Relaxed structures: KAu2PSe4

One point defect at a time was put into KAu2PSe4: Se vacancy; Au vacancy. The perfect cell has 32 atoms. Its lattice was held, and the atoms relaxed.

A neutral Se vacancy in KAu2PSe4 (I222), 32-atom cell, relaxed in r2SCAN:
31
Lattice="6.4481 -8.2827 0 6.4481 8.2827 0 6.4481 0 8.5436" pbc="T T T"
P 3.288 4.086 0.096
Se 8.57 5.593 1.22
Se 8.46 -2.833 1.351
Se 4.569 2.813 1.419
Se 10.878 2.753 1.353
Au 6.454 -4.194 1.535
Au 6.554 4.247 1.515
Au 9.659 0.015 2.717
Se 11.747 -1.311 2.751
Se 4.816 -1.061 2.902
Se 7.588 1.359 2.91
Au 8.911 8.22 3.221
P 13.188 -0.174 4.097
P 6.28 0.075 4.222
K 9.798 -3.958 4.287
K 9.658 4.188 4.3
Se 11.909 1.321 5.261
Se 7.63 -1.25 5.482
Au 9.775 0.046 5.534
Se 11.499 -6.935 5.614
Se 13.983 -1.571 5.741
Au 16.039 -0.191 5.964
Au 13.031 -4.336 7.1
Au 12.931 4.142 7.097
Se 11.081 -2.859 7.248
Se 14.956 2.797 7.22
Se 8.625 2.63 7.333
Se 10.91 5.478 7.325
P 9.755 -4.143 8.523
K 6.51 0.059 8.476
K 12.792 0.114 8.466

A neutral Se vacancy in KAu2PSe4 (I222), 32-atom cell, relaxed in PBEsol:
31
Lattice="6.4181 -7.874 0 6.4181 7.874 0 6.4181 0 8.5037" pbc="T T T"
P 9.471 -4.019 0.051
P 9.514 3.935 0.054
Se 4.115 2.287 1.281
Se 10.782 2.544 1.304
Se 8.359 -2.612 1.419
Se 8.1 5.09 1.375
Au 6.3 -3.889 1.518
Au 6.223 3.496 1.502
Au 9.872 -0.104 2.709
Se 11.943 -1.417 2.825
Se 4.938 -0.942 2.792
Se 7.845 1.307 2.831
Au 2.637 0.069 3.208
P 13.326 -0.148 4.119
P 6.444 0.103 4.138
K 9.827 -3.839 4.253
K 9.78 3.953 4.272
Se 11.99 1.309 5.302
Se 7.747 -1.26 5.412
Au 9.889 0.022 5.509
Se 11.757 -6.412 5.562
Se 14.244 -1.48 5.745
Au 16.24 -0.012 5.918
Au 12.668 -3.58 7.081
Se 14.807 2.589 7.146
Au 12.757 3.899 7.094
Se 8.115 2.7 7.183
Se 10.585 -2.349 7.338
Se 10.764 5.246 7.328
K 6.514 -0.05 8.426
K 12.888 0.062 8.419

A neutral Au vacancy in KAu2PSe4 (I222), 32-atom cell, relaxed in r2SCAN:
31
Lattice="6.4481 -8.2827 0 6.4481 8.2827 0 6.4481 0 8.5436" pbc="T T T"
P 9.659 -3.974 0.112
P 9.685 3.974 0.112
Se 8.431 -2.627 1.298
Se 10.913 2.627 1.298
Se 4.392 2.872 1.384
Se 8.504 5.41 1.384
Au 6.448 4.141 1.552
Au 9.672 0 2.666
Au 3.224 0 2.755
Se 7.684 -6.885 2.917
Se 5.213 -1.398 2.917
Se 11.706 -1.353 2.909
Se 7.638 1.353 2.909
P 6.425 -0.028 4.201
P 12.919 0.028 4.201
K 9.639 -4.092 4.299
K 9.705 4.092 4.299
Se 7.675 -1.387 5.486
Se 14.094 -1.344 5.525
Se 5.25 1.344 5.525
Se 11.669 1.387 5.486
Au 9.672 0 5.569
Au 16.12 0 5.709
Au 12.896 4.141 7.127
Au 12.896 -4.141 7.263
Se 14.865 2.726 7.266
Se 10.928 5.556 7.266
Se 10.862 -2.854 7.392
Se 8.483 2.854 7.392
K 6.485 0.01 8.501
K 12.859 -0.01 8.501

A neutral Au vacancy in KAu2PSe4 (I222), 32-atom cell, relaxed in PBEsol:
31
Lattice="6.4181 -7.874 0 6.4181 7.874 0 6.4181 0 8.5037" pbc="T T T"
P 9.623 -3.707 0.138
P 9.631 3.707 0.138
Se 8.396 -2.354 1.353
Se 10.858 2.354 1.353
Se 4.353 2.688 1.399
Se 8.483 5.186 1.399
Au 6.418 3.937 1.576
Au 9.627 0 2.514
Au 3.209 0 2.76
Se 7.666 -6.454 2.888
Se 5.17 -1.42 2.888
Se 11.673 -1.344 2.859
Se 7.582 1.344 2.859
P 6.395 -0.051 4.166
P 12.86 0.051 4.166
K 9.638 -3.923 4.299
K 9.616 3.923 4.299
Se 7.658 -1.409 5.443
Se 11.597 1.409 5.443
Se 14.011 -1.321 5.517
Au 9.627 0 5.451
Se 5.243 1.321 5.517
Au 16.045 0 5.692
Au 12.836 3.937 7.135
Au 12.836 -3.937 7.209
Se 14.766 2.473 7.252
Se 10.907 5.401 7.252
Se 10.784 -2.705 7.352
Se 8.471 2.705 7.352
K 6.558 0.001 8.459
K 12.696 -0.001 8.459
